Relaxed structures: TiWMo2Co12

In TiWMo2Co12, one Mo atom in 6 was replaced by Ta or Re. All runs used one cell of 48 atoms, in which the atoms and the lattice relaxed.

TiWMo2Co12 (P-6m2), relaxed in r2SCAN:
{"group": "P-6m2", "cell": {"a": 5.047, "c": 8.094}, "sites": [["Co", "3j", 0.1614, 0.3229, 0], ["Co", "3k", 0.161, 0.3221, 0.5], ["Co", "6n", 0.3193, 0.1597, 0.2484], ["Mo", "2h", "1/3", "2/3", 0.2531], ["Ti", "1f", "2/3", "1/3", 0.5], ["W", "1e", "2/3", "1/3", 0]]}

TiWMo2Co12 (P-6m2), relaxed in r2SCAN+rVV10+SOC:
{"group": "P-6m2", "cell": {"a": 5.033, "c": 8.073}, "sites": [["Co", "3j", 0.1614, 0.3228, 0], ["Co", "3k", 0.161, 0.322, 0.5], ["Co", "6n", 0.3195, 0.1597, 0.2485], ["Mo", "2h", "1/3", "2/3", 0.253], ["Ti", "1f", "2/3", "1/3", 0.5], ["W", "1e", "2/3", "1/3", 0]]}

TiWMo2Co12 (P-6m2), relaxed in HSE06:
{"group": "P-6m2", "cell": {"a": 5.028, "c": 8.018}, "sites": [["Co", "3j", 0.3178, 0.1589, 0], ["Co", "3k", 0.3262, 0.1631, 0.5], ["Co", "6n", 0.1599, 0.3198, 0.2479], ["Mo", "2i", "2/3", "1/3", 0.2536], ["Ti", "1d", "1/3", "2/3", 0.5], ["W", "1c", "1/3", "2/3", 0]]}

Ta substituting for Mo in TiWMo2Co12 (P-6m2), 1 in 6, relaxed in r2SCAN:
{"group": "P31m", "cell": {"a": 8.75, "c": 8.107}, "sites": [["Co", "3c", 0, 0.5062, 0.7517], ["Co", "3c", 0, 0.5066, 0.2483], ["Co", "3c", 0, 0.8251, 0.4975], ["Co", "3c", 0, 0.8254, 0.0023], ["Co", "6d", 0.1601, 0.826, 0.2484], ["Co", "6d", 0.1609, 0.8244, 0.7516], ["Co", "6d", 0.1609, 0.6658, 0.4996], ["Co", "6d", 0.1614, 0.6658, 0.0004], ["Mo", "1a", 0, 0, 0.2536], ["Mo", "2b", "1/3", "2/3", 0.2531], ["Mo", "2b", "1/3", "2/3", 0.7468], ["Ta", "1a", 0, 0, 0.748], ["Ti", "3c", 0, 0.3325, 0.5004], ["W", "3c", 0, 0.3324, 0.9994]]}

Ta substituting for Mo in TiWMo2Co12 (P-6m2), 1 in 6, relaxed in PBEsol:
{"group": "P31m", "cell": {"a": 8.726, "c": 8.081}, "sites": [["Co", "3c", 0, 0.506, 0.7515], ["Co", "3c", 0, 0.5063, 0.2485], ["Co", "3c", 0, 0.8252, 0.4974], ["Co", "3c", 0, 0.8256, 0.0023], ["Co", "6d", 0.1604, 0.8262, 0.2486], ["Co", "6d", 0.1611, 0.6658, 0.4996], ["Co", "6d", 0.1611, 0.8246, 0.7514], ["Co", "6d", 0.1615, 0.6658, 0.0004], ["Mo", "1a", 0, 0, 0.2533], ["Mo", "2b", "1/3", "2/3", 0.2529], ["Mo", "2b", "1/3", "2/3", 0.7471], ["Ta", "1a", 0, 0, 0.748], ["Ti", "3c", 0, 0.3324, 0.5003], ["W", "3c", 0, 0.3324, 0.9994]]}

Ta substituting for Mo in TiWMo2Co12 (P-6m2), 1 in 6, relaxed in r2SCAN+rVV10+SOC:
{"group": "P31m", "cell": {"a": 8.726, "c": 8.086}, "sites": [["Co", "3c", 0, 0.1745, 0.9978], ["Co", "3c", 0, 0.1748, 0.5025], ["Co", "3c", 0, 0.4934, 0.7516], ["Co", "3c", 0, 0.4938, 0.2484], ["Co", "6d", 0.1602, 0.3341, 0.7515], ["Co", "6d", 0.1609, 0.3364, 0.2485], ["Co", "6d", 0.1609, 0.4951, 0.5004], ["Co", "6d", 0.1614, 0.4956, 0.9996], ["Mo", "1a", 0, 0, 0.7465], ["Mo", "2b", "1/3", "2/3", 0.2531], ["Mo", "2b", "1/3", "2/3", 0.747], ["Ta", "1a", 0, 0, 0.2519], ["Ti", "3c", 0, 0.6675, 0.4996], ["W", "3c", 0, 0.6676, 0.0006]]}

Ta substituting for Mo in TiWMo2Co12 (P-6m2), 1 in 6, relaxed in HSE06:
{"group": "P31m", "cell": {"a": 8.716, "c": 8.042}, "sites": [["Co", "3c", 0, 0.5041, 0.7523], ["Co", "3c", 0, 0.5083, 0.2479], ["Co", "3c", 0, 0.8243, 0.0033], ["Co", "3c", 0, 0.8265, 0.4961], ["Co", "6d", 0.1585, 0.8244, 0.2479], ["Co", "6d", 0.1599, 0.6658, 0.0016], ["Co", "6d", 0.1621, 0.6659, 0.4984], ["Co", "6d", 0.1633, 0.8269, 0.7521], ["Mo", "1a", 0, 0, 0.2541], ["Mo", "2b", "1/3", "2/3", 0.2533], ["Mo", "2b", "1/3", "2/3", 0.7458], ["Ta", "1a", 0, 0, 0.7476], ["Ti", "3c", 0, 0.3328, 0.501], ["W", "3c", 0, 0.3326, 0.9994]]}

Re substituting for Mo in TiWMo2Co12 (P-6m2), 1 in 6, relaxed in r2SCAN:
{"group": "P31m", "cell": {"a": 8.738, "c": 8.088}, "sites": [["Co", "3c", 0, 0.1701, 0.0013], ["Co", "3c", 0, 0.1707, 0.4987], ["Co", "3c", 0, 0.4926, 0.2484], ["Co", "3c", 0, 0.4928, 0.7516], ["Co", "6d", 0.1591, 0.3316, 0.2483], ["Co", "6d", 0.1594, 0.3329, 0.7516], ["Co", "6d", 0.1611, 0.4939, 0.4998], ["Co", "6d", 0.1615, 0.4942, 0.0003], ["Mo", "1a", 0, 0, 0.7472], ["Mo", "2b", "1/3", "2/3", 0.2531], ["Mo", "2b", "1/3", "2/3", 0.7469], ["Re", "1a", 0, 0, 0.2536], ["Ti", "3c", 0, 0.6657, 0.5004], ["W", "3c", 0, 0.6656, 0.9992]]}

Re substituting for Mo in TiWMo2Co12 (P-6m2), 1 in 6, relaxed in PBEsol:
{"group": "P31m", "cell": {"a": 8.713, "c": 8.063}, "sites": [["Co", "3c", 0, 0.1702, 0.0012], ["Co", "3c", 0, 0.1708, 0.4989], ["Co", "3c", 0, 0.4929, 0.2486], ["Co", "3c", 0, 0.493, 0.7514], ["Co", "6d", 0.1595, 0.3317, 0.2485], ["Co", "6d", 0.1597, 0.3329, 0.7514], ["Co", "6d", 0.1613, 0.4941, 0.4998], ["Co", "6d", 0.1616, 0.4944, 0.0003], ["Mo", "1a", 0, 0, 0.7475], ["Mo", "2b", "1/3", "2/3", 0.2529], ["Mo", "2b", "1/3", "2/3", 0.7471], ["Re", "1a", 0, 0, 0.2532], ["Ti", "3c", 0, 0.6657, 0.5004], ["W", "3c", 0, 0.6657, 0.9993]]}

Re substituting for Mo in TiWMo2Co12 (P-6m2), 1 in 6, relaxed in r2SCAN+rVV10+SOC:
{"group": "P31m", "cell": {"a": 8.714, "c": 8.067}, "sites": [["Co", "3c", 0, 0.5071, 0.2485], ["Co", "3c", 0, 0.5073, 0.7515], ["Co", "3c", 0, 0.8292, 0.5012], ["Co", "3c", 0, 0.8298, 0.9987], ["Co", "6d", 0.1592, 0.8276, 0.7516], ["Co", "6d", 0.1595, 0.8266, 0.2485], ["Co", "6d", 0.1611, 0.6672, 0.5002], ["Co", "6d", 0.1615, 0.6673, 0.9997], ["Mo", "1a", 0, 0, 0.2527], ["Mo", "2b", "1/3", "2/3", 0.253], ["Mo", "2b", "1/3", "2/3", 0.747], ["Re", "1a", 0, 0, 0.7466], ["Ti", "3c", 0, 0.3343, 0.4996], ["W", "3c", 0, 0.3344, 0.0007]]}

Re substituting for Mo in TiWMo2Co12 (P-6m2), 1 in 6, relaxed in HSE06:
{"group": "P31m", "cell": {"a": 8.705, "c": 8.012}, "sites": [["Co", "3c", 0, 0.1693, 0.4984], ["Co", "3c", 0, 0.1721, 0.0016], ["Co", "3c", 0, 0.4917, 0.2481], ["Co", "3c", 0, 0.4938, 0.7519], ["Co", "6d", 0.1585, 0.3318, 0.2481], ["Co", "6d", 0.1596, 0.4922, 0.0006], ["Co", "6d", 0.1603, 0.333, 0.752], ["Co", "6d", 0.1627, 0.4955, 0.4993], ["Mo", "1a", 0, 0, 0.7469], ["Mo", "2b", "1/3", "2/3", 0.2532], ["Mo", "2b", "1/3", "2/3", 0.7466], ["Re", "1a", 0, 0, 0.2534], ["Ti", "3c", 0, 0.6658, 0.5005], ["W", "3c", 0, 0.6655, 0.9994]]}
